Mn3FeCoPd2Ni (C2/m)

This crystal was built from Fe4CoPd2Ni (I4/mmm; itself made from CoFe by substitution) by replacing 75% of the Fe by Mn in an ordered pattern.

We optimised the atoms and lattice with plane-wave PBEsol in our DFT code, keeping the symmetry. We then ran the hybrid HSE06 (our DFT code) on the result. For comparison we relaxed it with the machine-learned potential MACE-MPA-0.

Computing times, on virtual CPUs of a shared AMD EPYC server
Method | k-points | One run
PBEsol (our DFT code) | 10×10×10 | 2.2 min on 2 CPUs
r2SCAN (VASP) | 10×10×10 | not given
HISS (our DFT code) | 8×8×8 | 80 s on 16 CPUs
HSE06 (our DFT code) | 8×8×8 | 66 s on 16 CPUs
MACE-MPA-0 | n/a | under 1 s on 1 CPU
PBEsol+DMFT (w2dynamics) | 8×8×8 | not given
One run is the wall time to compute the 8-atom cell from scratch, at fixed geometry with those k-points, plus any analysis of its bands, orbitals and charges, which differs between methods. DMFT's k-points and times are for primitive cells, which can have fewer atoms, and one run covers its bands and all the iterations of its loop.

The cell's proportions changed by 38% as it relaxed. The formation energy's elemental references include antiferromagnetic fcc Mn. HSE06 tends to make a metal's bands too wide and its moments too large, so a GGA is often nearer to measurement. The density of states is a broadened average over interpolated bands, and can be 20% or more from the value at the Fermi level itself. Bulk Mn3FeCoPd2Ni was computed with parallel spins. At its relaxed geometry under PBEsol, one antiparallel start ends about 20 meV per magnetic atom higher, and no other order was tried.

Formation energy (eV/atom): PBEsol gives 0.084, MACE-MPA-0 gives −0.015
Spin moment per atom (μB): PBEsol gives 2.17, HSE06 gives 2.41
Volume per atom (Å³): PBEsol gives 12.95, MACE-MPA-0 gives 13.68
Bulk modulus (GPa): PBEsol gives 169, MACE-MPA-0 gives 165
Density of states within 0.4 eV of E_F (states/eV per atom): PBEsol gives 0.83, HSE06 gives 0.21
Shear modulus (GPa): PBEsol gives 52, MACE-MPA-0 gives 44

It has no band gap in PBEsol. It has none in HISS or HSE06 either. Dynamical mean-field theory (PBEsol+DMFT in w2dynamics; U = 7.3 eV and J = 0.88 eV on Co d; U = 6.6 eV and J = 0.82 eV on Fe d; U = 6 eV and J = 0.76 eV on Mn d; U = 8.5 eV and J = 0.93 eV on Ni d; U = 5.1 eV and J = 0.7 eV on Pd d) describes the paramagnet at 600 K. Such results depend on U and J. The paramagnet is a bad metal, in which d electrons of Mn scatter too strongly to form quasiparticles, so it has no mass enhancement. It has unscreened d moments of up to 3.8 μB.

At 0 K, MACE-MPA-0 finds no imaginary vibration in a supercell of 64 atoms. In PBEsol it is unstable against its elements.

The crystal is monoclinic (C2/m). Its primitive cell in fractional coordinates:
a, b, c = 5.108, 5.131, 5.131 Å; α, β, γ = 110.16°, 109.98°, 108.19°
Mn 0.5 0 0
Mn 0 0 0.5
Mn 0.5 0.5 0.5
Fe 0 0.5 0
Co 0.5 0.5 0
Ni 0 0 0
Pd 0.5 0 0.5
Pd 0 0.5 0.5